Relaxed structures: BaAgBi

In BaAgBi, one Ba atom in 8 was replaced by K, Rb or Sr. All runs used one cell of 24 atoms, in which the atoms and the lattice relaxed.

BaAgBi (P63/mmc), relaxed in r2SCAN+D4:
{"group": "P6_3/mmc", "cell": {"a": 4.97, "c": 9.272}, "sites": [["Ag", "2d", "1/3", "2/3", 0.75], ["Ba", "2a", 0, 0, 0], ["Bi", "2c", "1/3", "2/3", 0.25]]}

K substituting for Ba in BaAgBi (P63/mmc), 1 in 8, relaxed in r2SCAN:
{"group": "P-3m1", "cell": {"a": 9.894, "c": 9.503}, "sites": [["Ag", "2d", "1/3", "2/3", 0.7461], ["Ag", "6i", 0.166, 0.332, 0.2491], ["Ba", "1b", 0, 0, 0.5], ["Ba", "3e", 0, 0.5, 0], ["Ba", "3f", 0, 0.5, 0.5], ["Bi", "2d", "1/3", "2/3", 0.2475], ["Bi", "6i", 0.1671, 0.3342, 0.7472], ["K", "1a", 0, 0, 0]]}

K substituting for Ba in BaAgBi (P63/mmc), 1 in 8, relaxed in PBEsol:
{"group": "P-3m1", "cell": {"a": 9.775, "c": 9.311}, "sites": [["Ag", "2d", "1/3", "2/3", 0.2533], ["Ag", "6i", 0.1662, 0.3324, 0.7503], ["Ba", "1b", 0, 0, 0.5], ["Ba", "3e", 0, 0.5, 0], ["Ba", "3f", 0, 0.5, 0.5], ["Bi", "2d", "1/3", "2/3", 0.7526], ["Bi", "6i", 0.167, 0.334, 0.2534], ["K", "1a", 0, 0, 0]]}

K substituting for Ba in BaAgBi (P63/mmc), 1 in 8, relaxed in r2SCAN+D4:
{"group": "P-3m1", "cell": {"a": 9.867, "c": 9.419}, "sites": [["Ag", "2d", "1/3", "2/3", 0.7465], ["Ag", "6i", 0.166, 0.332, 0.2488], ["Ba", "1b", 0, 0, 0.5], ["Ba", "3e", 0, 0.5, 0], ["Ba", "3f", 0, 0.5, 0.5], ["Bi", "2d", "1/3", "2/3", 0.2476], ["Bi", "6i", 0.167, 0.334, 0.7474], ["K", "1a", 0, 0, 0]]}

Rb substituting for Ba in BaAgBi (P63/mmc), 1 in 8, relaxed in r2SCAN:
{"group": "P-3m1", "cell": {"a": 9.906, "c": 9.553}, "sites": [["Ag", "2d", "1/3", "2/3", 0.744], ["Ag", "6i", 0.1662, 0.3325, 0.2517], ["Ba", "1b", 0, 0, 0.5], ["Ba", "3e", 0, 0.5, 0], ["Ba", "3f", 0, 0.5, 0.5], ["Bi", "2d", "1/3", "2/3", 0.2461], ["Bi", "6i", 0.1677, 0.3353, 0.7448], ["Rb", "1a", 0, 0, 0]]}

Rb substituting for Ba in BaAgBi (P63/mmc), 1 in 8, relaxed in PBEsol:
{"group": "P-3m1", "cell": {"a": 9.784, "c": 9.364}, "sites": [["Ag", "2d", "1/3", "2/3", 0.2549], ["Ag", "6i", 0.1665, 0.3329, 0.7472], ["Ba", "1b", 0, 0, 0.5], ["Ba", "3e", 0, 0.5, 0], ["Ba", "3f", 0, 0.5, 0.5], ["Bi", "2d", "1/3", "2/3", 0.7547], ["Bi", "6i", 0.1675, 0.3351, 0.2561], ["Rb", "1a", 0, 0, 0]]}

Rb substituting for Ba in BaAgBi (P63/mmc), 1 in 8, relaxed in r2SCAN+D4:
{"group": "P-3m1", "cell": {"a": 9.878, "c": 9.472}, "sites": [["Ag", "2d", "1/3", "2/3", 0.2554], ["Ag", "6i", 0.1662, 0.3325, 0.7483], ["Ba", "1b", 0, 0, 0.5], ["Ba", "3e", 0, 0.5, 0], ["Ba", "3f", 0, 0.5, 0.5], ["Bi", "2d", "1/3", "2/3", 0.7541], ["Bi", "6i", 0.1676, 0.3352, 0.2552], ["Rb", "1a", 0, 0, 0]]}

Sr substituting for Ba in BaAgBi (P63/mmc), 1 in 8, relaxed in r2SCAN:
{"group": "P-3m1", "cell": {"a": 9.948, "c": 9.278}, "sites": [["Ag", "2d", "1/3", "2/3", 0.2466], ["Ag", "6i", 0.1663, 0.3325, 0.7549], ["Ba", "1b", 0, 0, 0.5], ["Ba", "3e", 0, 0.5, 0], ["Ba", "3f", 0, 0.5, 0.5], ["Bi", "2d", "1/3", "2/3", 0.7476], ["Bi", "6i", 0.1656, 0.3313, 0.2467], ["Sr", "1a", 0, 0, 0]]}

Sr substituting for Ba in BaAgBi (P63/mmc), 1 in 8, relaxed in PBEsol:
{"group": "P-3m1", "cell": {"a": 9.828, "c": 9.064}, "sites": [["Ag", "2d", "1/3", "2/3", 0.2472], ["Ag", "6i", 0.1662, 0.3325, 0.7554], ["Ba", "1b", 0, 0, 0.5], ["Ba", "3e", 0, 0.5, 0], ["Ba", "3f", 0, 0.5, 0.5], ["Bi", "2d", "1/3", "2/3", 0.7475], ["Bi", "6i", 0.1656, 0.3313, 0.2469], ["Sr", "1a", 0, 0, 0]]}

Sr substituting for Ba in BaAgBi (P63/mmc), 1 in 8, relaxed in r2SCAN+D4:
{"group": "P-3m1", "cell": {"a": 9.921, "c": 9.197}, "sites": [["Ag", "2d", "1/3", "2/3", 0.7533], ["Ag", "6i", 0.1663, 0.3325, 0.2448], ["Ba", "1b", 0, 0, 0.5], ["Ba", "3e", 0, 0.5, 0], ["Ba", "3f", 0, 0.5, 0.5], ["Bi", "2d", "1/3", "2/3", 0.2526], ["Bi", "6i", 0.1656, 0.3313, 0.7533], ["Sr", "1a", 0, 0, 0]]}
